Relaxed structures: Sc3Ir2Sn3

In Sc3Ir2Sn3, every Ir atom was replaced by Cu, Pt or Au. Each began in the structure of Sc3Ir2Sn3, and the atoms and the lattice relaxed within its symmetry.

Sc3Ir2Sn3 (P-62m), relaxed in PBEsol (our DFT code):
{"group": "P-62m", "cell": {"a": 7.456, "c": 3.208}, "sites": [["Ir", "2d", "1/3", "2/3", 0.5], ["Sc", "3f", 0, 0.4061, 0], ["Sn", "3g", 0, 0.751, 0.5]]}

Sc3Ir2Sn3 (P-62m), relaxed in AM05 (VASP):
{"group": "P-62m", "cell": {"a": 7.453, "c": 3.208}, "sites": [["Ir", "2d", "1/3", "2/3", 0.5], ["Sc", "3f", 0, 0.4061, 0], ["Sn", "3g", 0, 0.7508, 0.5]]}

Sc3Ir2Sn3 (P-62m), relaxed in GAM (VASP):
{"group": "P-62m", "cell": {"a": 7.587, "c": 3.215}, "sites": [["Ir", "2d", "1/3", "2/3", 0.5], ["Sc", "3f", 0, 0.4049, 0], ["Sn", "3g", 0, 0.7537, 0.5]]}

Sc3Cu2Sn3 (P-62m), unstable to distortion according to a learned potential, relaxed in PBEsol (our DFT code):
{"group": "P-62m", "cell": {"a": 7.284, "c": 3.379}, "sites": [["Cu", "2d", "1/3", "2/3", 0.5], ["Sc", "3f", 0, 0.3863, 0], ["Sn", "3g", 0, 0.7349, 0.5]]}

Sc3Cu2Sn3 (P-62m), unstable to distortion according to a learned potential, relaxed in AM05 (VASP):
{"group": "P-62m", "cell": {"a": 7.299, "c": 3.37}, "sites": [["Cu", "2d", "1/3", "2/3", 0.5], ["Sc", "3f", 0, 0.3879, 0], ["Sn", "3g", 0, 0.737, 0.5]]}

Sc3Cu2Sn3 (P-62m), unstable to distortion according to a learned potential, relaxed in GAM (VASP):
{"group": "P-62m", "cell": {"a": 7.492, "c": 3.333}, "sites": [["Cu", "2d", "1/3", "2/3", 0.5], ["Sc", "3f", 0, 0.3969, 0], ["Sn", "3g", 0, 0.7492, 0.5]]}

Sc3Pt2Sn3 (P-62m), relaxed in AM05 (VASP):
{"group": "P-62m", "cell": {"a": 7.406, "c": 3.347}, "sites": [["Pt", "2d", "1/3", "2/3", 0.5], ["Sc", "3f", 0, 0.402, 0], ["Sn", "3g", 0, 0.7522, 0.5]]}

Sc3Pt2Sn3 (P-62m), relaxed in GAM (VASP):
{"group": "P-62m", "cell": {"a": 7.645, "c": 3.273}, "sites": [["Pt", "2d", "1/3", "2/3", 0.5], ["Sc", "3f", 0, 0.401, 0], ["Sn", "3g", 0, 0.7559, 0.5]]}

Sc3Au2Sn3 (P-62m), unstable to distortion according to a learned potential, relaxed in PBEsol (our DFT code):
{"group": "P-62m", "cell": {"a": 7.575, "c": 3.337}, "sites": [["Au", "2d", "1/3", "2/3", 0.5], ["Sc", "3f", 0, 0.3833, 0], ["Sn", "3g", 0, 0.7492, 0.5]]}

Sc3Au2Sn3 (P-62m), unstable to distortion according to a learned potential, relaxed in AM05 (VASP):
{"group": "P-62m", "cell": {"a": 7.577, "c": 3.334}, "sites": [["Au", "2d", "1/3", "2/3", 0.5], ["Sc", "3f", 0, 0.3841, 0], ["Sn", "3g", 0, 0.7494, 0.5]]}

Sc3Au2Sn3 (P-62m), unstable to distortion according to a learned potential, relaxed in GAM (VASP):
{"group": "P-62m", "cell": {"a": 7.815, "c": 3.317}, "sites": [["Au", "2d", "1/3", "2/3", 0.5], ["Sc", "3f", 0, 0.3883, 0], ["Sn", "3g", 0, 0.7549, 0.5]]}

Sc3Au2Sn3 (P-62m), held on the lattice of Sc3Ir2Sn3, relaxed in r2SCAN (our DFT code):
{"group": "P-62m", "cell": {"a": 7.507, "c": 3.243}, "sites": [["Au", "2d", "1/3", "2/3", 0.5], ["Sc", "3f", 0, 0.3827, 0], ["Sn", "3g", 0, 0.7514, 0.5]]}

Sc3Au2Sn3 (P-62m), held on the lattice of Sc3Ir2Sn3, relaxed in PBEsol (our DFT code):
{"group": "P-62m", "cell": {"a": 7.456, "c": 3.208}, "sites": [["Au", "2d", "1/3", "2/3", 0.5], ["Sc", "3f", 0, 0.384, 0], ["Sn", "3g", 0, 0.7532, 0.5]]}

Sc3Au2Sn3 (P-62m), held on the lattice of Sc3Ir2Sn3, relaxed in AM05 (VASP):
{"group": "P-62m", "cell": {"a": 7.453, "c": 3.209}, "sites": [["Au", "2d", "1/3", "2/3", 0.5], ["Sc", "3f", 0, 0.3847, 0], ["Sn", "3g", 0, 0.7532, 0.5]]}

Sc3Au2Sn3 (P-62m), held on the lattice of Sc3Ir2Sn3, relaxed in GAM (VASP):
{"group": "P-62m", "cell": {"a": 7.586, "c": 3.215}, "sites": [["Au", "2d", "1/3", "2/3", 0.5], ["Sc", "3f", 0, 0.3889, 0], ["Sn", "3g", 0, 0.7578, 0.5]]}
